Triclinic MgPb3TeS2Se from first principles

MgPb3TeS2Se was built from MgPb3S3Se (Cm; itself made from PbS by substitution) by replacing 33.3% of the S by Te in an ordered pattern.

How was it computed?
Structure relaxed by PBEsol in the program VASP. Also run on that structure: the hybrid HSE06 (VASP).

Computing times, on virtual CPUs of a shared Intel Xeon server
Method | k-points | One run
PBEsol (VASP) | 4×4×4 | not given
r2SCAN (GPAW) | 4×4×4 | 33 min on 8 CPUs
Hartree-Fock (VASP) | 2×2×2 | not given
HSE06 (VASP) | 2×2×2 | not given
One run is the wall time to compute the 16-atom cell from scratch, at fixed geometry with those k-points, plus any analysis of its bands, orbitals and charges, which differs between methods.

Spin-orbit coupling is left out of the properties listed below, though the crystal holds Pb and Te. The formation energy's elemental references include the S8 molecule.

Where are the atoms?
Triclinic, P1 (No. 1), with a = 7.307 Å, b = 8.377 Å, c = 8.425 Å, α = 119.5°, β = 91.0°, γ = 106.7°
Mg (0.527, 0.487, 0.237), (0.511, 0.001, 0.243)
Te (0.755, 0.742, 0.606), (0.234, 0.260, 0.901)
S (0.724, 0.233, 0.599), (0.729, 0.248, 0.143), (0.700, 0.748, 0.149), (0.264, 0.771, 0.911)
Se (0.297, 0.256, 0.361), (0.258, 0.754, 0.364)
Pb (0.999, 0.985, 0.019), (0.985, 0.520, 0.002), (0.010, 0.480, 0.480), (0.000, 0.006, 0.478), (0.502, 0.502, 0.757), (0.504, 0.007, 0.749)

What does the calculation predict?
Property | PBEsol | HSE06
Band gap (eV) | 0.37 | 0.88
Formation energy (eV/atom) | −0.622 | n/a
Volume per atom (Å³) | 26.38 | n/a

In PBEsol the gap is indirect; the valence edge is mainly S p, Te p and Pb s. Hartree-Fock typically makes a semiconductor's gap 5.9 eV too wide. Hartree-Fock in the program VASP disagrees on the band gap, giving 5.30 eV. The machine-learned potential MACE-MPA-0 disagrees on the volume per atom, giving 28.58 Å³.

What is known of its stability?
At 0 K, the machine-learned potential MACE-MPA-0 finds no imaginary vibration at the zone centre. Its PBEsol energy of mixing from MgPb3S3Se and MgPb3Te3Se in the Cm structure is +37 meV/atom.